Relaxed structures: Sr2Ir4ZnSn3

One point defect at a time was put into Sr2Ir4ZnSn3: Sr vacancy; Sn vacancy (4-fold site). The perfect cell has 30 atoms. Its lattice was held, and the atoms relaxed.

A neutral Sr vacancy in Sr2Ir4ZnSn3 (P-4m2), 30-atom cell, relaxed in r2SCAN:
29
Lattice="4.4291 -4.4291 0 8.8583 4.4291 0 0 0 10.9123" pbc="T T T"
Ir 6.644 -2.215 0.041
Ir 4.429 0 0.036
Sn 2.137 -0.083 1.414
Sn 6.722 0.083 1.414
Sn 11.073 0 1.52
Sr 4.449 -2.2 2.75
Sr 4.409 2.2 2.75
Ir 2.282 0.027 4.047
Ir 6.576 -0.027 4.047
Ir 11.073 0 4.114
Sn 8.814 0.083 5.377
Zn 6.674 2.209 5.407
Zn 11.043 2.221 5.407
Sn 8.902 4.347 5.377
Zn 6.644 -2.215 5.459
Sn 4.429 0 5.525
Ir 4.411 -2.282 6.842
Ir 8.877 -2.148 6.842
Ir 8.858 2.215 6.884
Sr 11.073 0 8.107
Sr 2.21 -0.004 8.177
Sr 6.648 0.004 8.177
Sn 4.443 -2.204 9.496
Sn 4.416 2.204 9.496
Sn 8.858 2.215 9.517
Ir 8.921 -0.009 10.904
Ir 13.225 0.009 10.904
Ir 11.084 2.149 10.902
Ir 6.633 2.28 10.902

A neutral Sr vacancy in Sr2Ir4ZnSn3 (P-4m2), 30-atom cell, relaxed in PBEsol:
29
Lattice="4.3781 -4.3781 0 8.7563 4.3781 0 0 0 10.9585" pbc="T T T"
Ir 6.567 -2.189 0.048
Ir 4.378 0 0.042
Sn 2.105 -0.09 1.434
Sn 6.651 0.09 1.434
Sn 10.945 0 1.545
Sr 4.403 -2.171 2.774
Sr 4.353 2.171 2.774
Ir 2.26 0.028 4.052
Ir 6.497 -0.028 4.052
Ir 10.945 0 4.124
Sn 8.71 0.081 5.4
Zn 6.59 2.183 5.437
Zn 10.923 2.195 5.437
Sn 8.803 4.297 5.4
Zn 6.567 -2.189 5.484
Sn 4.378 0 5.552
Ir 4.363 -2.258 6.883
Ir 8.772 -2.12 6.883
Ir 8.756 2.189 6.927
Sr 10.945 0 8.13
Sr 2.183 -0.009 8.198
Sr 6.573 0.009 8.198
Sn 4.4 -2.172 9.518
Sn 4.357 2.172 9.518
Sn 8.756 2.189 9.544
Ir 8.823 -0.015 10.945
Ir 13.068 0.015 10.945
Ir 10.962 2.118 10.943
Ir 6.55 2.26 10.943

A neutral Sn vacancy (4-fold site) in Sr2Ir4ZnSn3 (P-4m2), 30-atom cell, relaxed in r2SCAN:
{"group": "C222", "cell": {"a": 6.264, "b": 18.791, "c": 10.912}, "sites": [["Ir", "2a", 0, 0, 0], ["Ir", "2b", 0, 0.5, 0], ["Ir", "4g", 0, 0.1603, 0], ["Ir", "4g", 0, 0.3402, 0], ["Ir", "4k", 0.25, 0.25, 0.6246], ["Ir", "8l", 0.1556, 0.0522, 0.4131], ["Sn", "4h", 0, 0.3432, 0.5], ["Sn", "4k", 0.25, 0.25, 0.8748], ["Sn", "8l", 0.2458, 0.0793, 0.144], ["Sr", "4k", 0.25, 0.25, 0.2545], ["Sr", "8l", 0.2462, 0.4139, 0.7438], ["Zn", "2c", 0, 0.5, 0.5], ["Zn", "4h", 0, 0.1684, 0.5]]}

A neutral Sn vacancy (4-fold site) in Sr2Ir4ZnSn3 (P-4m2), 30-atom cell, relaxed in PBEsol:
{"group": "C222", "cell": {"a": 6.192, "b": 18.575, "c": 10.958}, "sites": [["Ir", "2a", 0, 0, 0], ["Ir", "2b", 0, 0.5, 0], ["Ir", "4g", 0, 0.158, 0], ["Ir", "4g", 0, 0.3425, 0], ["Ir", "4k", 0.25, 0.25, 0.6284], ["Ir", "8l", 0.1544, 0.0523, 0.4127], ["Sn", "4h", 0, 0.3426, 0.5], ["Sn", "4k", 0.25, 0.25, 0.8775], ["Sn", "8l", 0.2451, 0.0781, 0.1483], ["Sr", "4k", 0.25, 0.25, 0.2527], ["Sr", "8l", 0.2451, 0.4127, 0.7423], ["Zn", "2c", 0, 0.5, 0.5], ["Zn", "4h", 0, 0.1697, 0.5]]}
